Relaxed structures: BAs

A uniaxial stress strained BAs along [001]. Positive strain is tensile. The atoms and the rest of the lattice relaxed, so that the only stress is the imposed one.

BAs (F-43m), +0.8% uniaxial strain along [001], relaxed in PBEsol (Quantum ESPRESSO):
{"group": "I-4m2", "cell": {"a": 3.367, "c": 4.807}, "sites": [["As", "2a", 0, 0, 0], ["B", "2d", 0, 0.5, 0.75]]}

BAs (F-43m), +0.8% uniaxial strain along [001], relaxed in LDA (VASP):
{"group": "I-4m2", "cell": {"a": 3.352, "c": 4.787}, "sites": [["As", "2a", 0, 0, 0], ["B", "2d", 0, 0.5, 0.75]]}

BAs (F-43m), +0.8% uniaxial strain along [001], relaxed in r2SCAN (GPAW):
{"group": "I-4m2", "cell": {"a": 3.378, "c": 4.823}, "sites": [["As", "2a", 0, 0, 0], ["B", "2d", 0, 0.5, 0.75]]}

BAs (F-43m), +1.6% uniaxial strain along [001], relaxed in PBEsol (Quantum ESPRESSO):
{"group": "I-4m2", "cell": {"a": 3.361, "c": 4.845}, "sites": [["As", "2a", 0, 0, 0], ["B", "2d", 0, 0.5, 0.75]]}

BAs (F-43m), +1.6% uniaxial strain along [001], relaxed in LDA (VASP):
{"group": "I-4m2", "cell": {"a": 3.347, "c": 4.825}, "sites": [["As", "2a", 0, 0, 0], ["B", "2d", 0, 0.5, 0.75]]}

BAs (F-43m), +1.6% uniaxial strain along [001], relaxed in r2SCAN (GPAW):
{"group": "I-4m2", "cell": {"a": 3.374, "c": 4.861}, "sites": [["As", "2a", 0, 0, 0], ["B", "2d", 0, 0.5, 0.75]]}

BAs (F-43m), +2.4% uniaxial strain along [001], relaxed in PBEsol (Quantum ESPRESSO):
{"group": "I-4m2", "cell": {"a": 3.357, "c": 4.883}, "sites": [["As", "2a", 0, 0, 0], ["B", "2d", 0, 0.5, 0.75]]}

BAs (F-43m), +2.4% uniaxial strain along [001], relaxed in LDA (VASP):
{"group": "I-4m2", "cell": {"a": 3.342, "c": 4.862}, "sites": [["As", "2a", 0, 0, 0], ["B", "2d", 0, 0.5, 0.75]]}

BAs (F-43m), +2.4% uniaxial strain along [001], relaxed in r2SCAN (GPAW):
{"group": "I-4m2", "cell": {"a": 3.369, "c": 4.9}, "sites": [["As", "2a", 0, 0, 0], ["B", "2d", 0, 0.5, 0.75]]}

BAs (F-43m), +2.4% uniaxial strain along [001], other dimensions held, relaxed in PBEsol (Quantum ESPRESSO):
{"group": "I-4m2", "cell": {"a": 3.372, "c": 4.883}, "sites": [["As", "2a", 0, 0, 0], ["B", "2d", 0, 0.5, 0.75]]}

BAs (F-43m), +2.4% uniaxial strain along [001], other dimensions held, relaxed in LDA (VASP):
{"group": "I-4m2", "cell": {"a": 3.358, "c": 4.862}, "sites": [["As", "2a", 0, 0, 0], ["B", "2d", 0, 0.5, 0.75]]}

BAs (F-43m), +2.4% uniaxial strain along [001], other dimensions held, relaxed in r2SCAN (GPAW):
{"group": "I-4m2", "cell": {"a": 3.383, "c": 4.9}, "sites": [["As", "2a", 0, 0, 0], ["B", "2d", 0, 0.5, 0.75]]}
